Tetragonal Ta2Zr3CN4 from first principles

Ta2Zr3CN4 was derived from Ta2Nb3CN4 (I4/mmm; itself made from NbN by substitution) by replacing Nb by Zr.

How was it computed?
The geometry is from PBEsol (420 eV cutoff) under symmetry constraints. Values from the machine-learned potential PET-MAD-S 1.6 follow a separate relaxation.

Computing times, on virtual CPUs of a shared Intel Xeon (Granite Rapids) server
Method | k-points | One run
PBEsol | 10×10×10 | 1.8 min on 1 CPU
r2SCAN | 10×10×10 | 76 s on 1 CPU
PET-MAD-S 1.6 | n/a | under 1 s on 1 CPU
One run is the wall time to compute the 10-atom cell from scratch, at fixed geometry with those k-points, plus any analysis of its bands, orbitals and charges, which differs between methods.

A machine-learned potential finds that this structure, once disturbed, distorts and gains at least 18 meV per atom. The density of states is a broadened average over interpolated bands, and can be 20% or more from the value at the Fermi level itself. The formation energy's elemental references include diamond-cubic C.

Where are the atoms?
The crystal is tetragonal (I4/mmm). Its primitive cell in POSCAR format:
Ta2Zr3CN4
1.0
0 -3.1734 0
-3.1734 0 0
1.5867 -1.5867 -11.3423
C N Zr Ta
1 4 3 2
Direct
0 0 0
0.3952 0.6048 0.2095
0.8004 0.1996 0.3993
0.1996 0.8004 0.6007
0.6048 0.3952 0.7905
0.8997 0.1003 0.2006
0.1003 0.8997 0.7994
0.5 0.5 0
0.2957 0.7043 0.4087
0.7043 0.2957 0.5913

What does the calculation predict?
Property | Method and value
Formation energy (eV/atom) | PBEsol gives −1.379, PET-MAD-S 1.6 gives −1.414
Volume per atom (Å³) | PBEsol gives 11.42, PET-MAD-S 1.6 gives 11.72
Density of states at E_F (states/eV per atom) | PBEsol gives 0.31

It has no band gap in PBEsol, and the states at the Fermi level are mainly Ta d and Zr d.

What is known of its stability?
At 0 K, PET-MAD-S 1.6 finds it unstable against strain.